Computed properties of V2Ir3Ga (P4/mmm)

This crystal was derived from V2Ir3Al (P4/mmm) by replacing Al by Ga.

The geometry is from r2SCAN (our DFT code, 500 eV cutoff) under symmetry constraints. Values from PBEsol (our DFT code) follow a separate relaxation.

Computing times, on virtual CPUs of a shared AMD EPYC server
Method | k-points | One run
r2SCAN (our DFT code) | 13×13×4 | 33 s on 1 CPU
r2SCAN (VASP) | 13×13×4 | not given
PBEsol (our DFT code) | 13×13×4 | 28 s on 1 CPU
LAK (VASP) | 13×13×4 | not given
TM (VASP) | 13×13×4 | not given
HSE06 (our DFT code) | 11×11×3 | 41 s on 4 CPUs
PBEsol+DMFT (w2dynamics) | 16×16×4 | not given
One run is the wall time to compute the 6-atom cell from scratch, at fixed geometry with those k-points, plus any analysis of its bands, orbitals and charges, which differs between methods. DMFT's k-points and times are for primitive cells, which can have fewer atoms, and one run covers its bands and all the iterations of its loop.

The plasma energy is the unscreened one, from the bands' slopes on the Fermi surface, which was sampled on a fine grid of its own, and not on the k-mesh. It is not the plasmon's energy, which is shifted by transitions between bands. Among metals that have been measured, Drude fits to optical data mostly come within 10% of such values for simple and noble metals. They are up to about 40% lower for transition metals and their compounds, and lower still for strongly correlated ones. The mean over directions is a root mean square. Spin-orbit coupling can matter with Ir: in tests on metals with 5d elements, it lowered the plasma energy by 5% typically and 17% at most. The product ρλ of resistivity and mean free path follows from the Fermi surface alone, which was sampled on a fine grid of its own, and not on the k-mesh. It assumes one mean free path λ for all electrons, and gives neither ρ nor λ by itself. The smaller it is, the less resistivity a thin film's or wire's surfaces add. As a guide to real films it is rough: among metals that have been measured, fits to resistivity against thickness match it for some, and are larger for most, at times tenfold. The mean over directions is a harmonic one, and can be far from the value in any one direction: here the values in the basal plane and along c differ by a factor of up to 1.7. Spin-orbit coupling can matter with Ir: in tests on W and Pt, it raised ρλ by 10 to 25%.

Property | r2SCAN | PBEsol
Formation energy (eV/atom) | −0.544 | −0.495
Volume per atom (Å³) | 13.72 | 13.56
Drude plasma energy (mean over directions), in eV | 5.83 | 5.84
Resistivity times mean free path, ρλ (mean over directions), in 10⁻¹⁶ Ω m² | 7.88 | 7.74

It has no band gap in r2SCAN, and the states at the Fermi level are mainly V d and Ir d. It has none in HSE06 either. Dynamical mean-field theory (PBEsol+DMFT in w2dynamics; U = 4.9 eV and J = 0.64 eV on V d) describes the paramagnet at 600 K. Such results depend on U and J. The paramagnet is a Fermi liquid. It has a mass enhancement of 1.3 and no large unscreened d moment.

At 0 K, the machine-learned potential SevenNet-l3i5 finds it unstable, with imaginary vibration in a supercell of 24 atoms (down to 57i cm⁻¹).

The crystal is tetragonal (P4/mmm). Its primitive cell in extended XYZ format, in Å:
6
Lattice="2.7889 0 0 0 2.7889 0 0 0 10.5841" pbc="T T T"
Ga 0 0 5.292
V 0 0 1.797
V 0 0 8.787
Ir 1.394 1.394 0
Ir 1.394 1.394 3.529
Ir 1.394 1.394 7.055